Magnetic moments of Na2GdAgI6 (R3)

The starting structure is that of Na3GdBr6 (R3), with Br replaced by I, and the Na on one of its sites replaced by Ag.

Method
VASP relaxed the atoms and the lattice in PBE+U, with PBE PAW potentials (Na_pv, Ag, I, Gd), a 520 eV cutoff, Gaussian smearing of 0.05 eV, U = 6 eV on Gd f and 4×4×4 k-points along the computed cell's own vectors. The spins are collinear and spin–orbit coupling is left out, so no moment has an orbital part. An atom's moment is the part within a sphere round it, so the atoms' moments needn't add up to the cell's. In a test, a search of spin orders like the one below ended with antiparallel spins for three in four known antiferromagnets, and with parallel ones for seven in eight ferromagnets.

Computing times, on virtual CPUs of a shared Intel Xeon server
Method | k-points | Work | Runs | Total CPU time
PBE+U (VASP) | 4×4×4 | 1 cell of 10 atoms, relaxed | 6 | 12 h
A total includes any relaxation, mostly from another method's geometry, and further runs for band edges, spin states, other properties or references, whose cells and meshes can differ.

The PBE+U formation energy is against the pure elements, each relaxed by the same method. It includes the fitted corrections of Wang et al. (2021) that the Materials Project uses: −0.379 eV for each I. In a test on known compounds, such values lay typically 0.05 eV per atom from measured enthalpies, and over 0.18 in one case of ten. It doesn't show whether the crystal is stable against other compounds.

Results
Net spin moment of the 10-atom cell: PBE+U gives 7.00 μB
Formation energy: PBE+U gives −1.322 eV/atom
Volume: PBE+U gives 38.70 Å³ per atom

In PBE+U the state given has parallel spins, and a gap at the computed k-points. Its spins started with sizes of 7 μB on Gd. The crystal was first relaxed from a start with parallel spins, and two other patterns of signs were then tried at that geometry. The first state is the one given. The nearest other had antiparallel spins that cancel, and lay within 1 meV per atom of Gd of it, above or below. So small a difference leaves the true order open. The relaxation kept the symmetry of the atoms and their starting spins. Any distortions of under 0.02 Å were then averaged out.

Structure
The crystal is trigonal, R3 (No. 146, hexagonal axes), with a = 7.907 Å, c = 21.443 Å. These and the sites are of the conventional cell, and the computed one has 10 atoms.

Element | Site | Position | Spin moment in PBE+U (μB)
Na | 3a | 0, 0, 0.3194 | 0.00
Na | 3a | 0, 0, 0.5049 | 0.00
Ag | 3a | 0, 0, 0.8162 | 0.00
I | 9b | 0.0023, 0.3307, 0.0776 | −0.01
I | 9b | 0.3593, 0.3290, 0.2439 | −0.01
Gd | 3a | 0, 0, 0 | 6.87